Relaxed structures: O

In pure O, every O atom was replaced by S or Se. Each began in the structure of O, and the atoms and the lattice relaxed within its symmetry.

O (Cmme), relaxed in HSE06+D3 (VASP):
{"group": "Cmme", "cell": {"a": 2.994, "b": 7.988, "c": 4.252}, "sites": [["O", "8m", 0, 0.1744, 0.8316]]}

O (Cmme), relaxed in r2SCAN+D3(BJ) (our DFT code):
{"group": "Cmme", "cell": {"a": 2.999, "b": 7.66, "c": 4.107}, "sites": [["O", "8m", 0, 0.1715, 0.8198]]}

O (Cmme), relaxed in r2SCAN+D3(BJ)+SOC (our DFT code):
{"group": "Cmme", "cell": {"a": 2.999, "b": 7.662, "c": 4.106}, "sites": [["O", "8m", 0, 0.1715, 0.1803]]}

O (Cmme), relaxed in optB88-vdW (CP2K):
{"group": "Cmme", "cell": {"a": 3.058, "b": 7.622, "c": 4.029}, "sites": [["O", "8m", 0, 0.1685, 0.187]]}

S (Cmme), relaxed in HSE06+D3 (VASP):
{"group": "Cmme", "cell": {"a": 3.85, "b": 10.107, "c": 5.35}, "sites": [["S", "8m", 0, 0.158, 0.8235]]}

S (Cmme), relaxed in rVV10 (our DFT code) (doubtful: it relaxed to a cell whose proportions differ from the given one's by over 8%):
{"group": "Cmme", "cell": {"a": 3.983, "b": 9.701, "c": 5.068}, "sites": [["S", "8m", 0, 0.1518, 0.1957]]}

S (Cmme), relaxed in r2SCAN+D3(BJ) (our DFT code):
{"group": "Cmme", "cell": {"a": 3.866, "b": 9.719, "c": 5.159}, "sites": [["S", "8m", 0, 0.1533, 0.8117]]}

S (Cmme), relaxed in r2SCAN+D3(BJ)+SOC (our DFT code):
{"group": "Cmme", "cell": {"a": 3.866, "b": 9.719, "c": 5.159}, "sites": [["S", "8m", 0, 0.1533, 0.1883]]}

S (Cmme), relaxed in optB88-vdW (CP2K):
{"group": "Cmme", "cell": {"a": 3.952, "b": 9.755, "c": 5.098}, "sites": [["S", "8m", 0, 0.1519, 0.196]]}

Se (Cmme), relaxed in HSE06+D3 (VASP):
{"group": "Cmme", "cell": {"a": 4.185, "b": 10.527, "c": 5.697}, "sites": [["Se", "8m", 0, 0.1481, 0.1819]]}

Se (Cmme), relaxed in r2SCAN+D3(BJ)+SOC (our DFT code):
{"group": "Cmme", "cell": {"a": 4.191, "b": 10.295, "c": 5.503}, "sites": [["Se", "8m", 0, 0.1452, 0.193]]}

Se (Cmme), relaxed in optB88-vdW (CP2K):
{"group": "Cmme", "cell": {"a": 4.29, "b": 10.432, "c": 5.507}, "sites": [["Se", "8m", 0, 0.144, 0.8019]]}
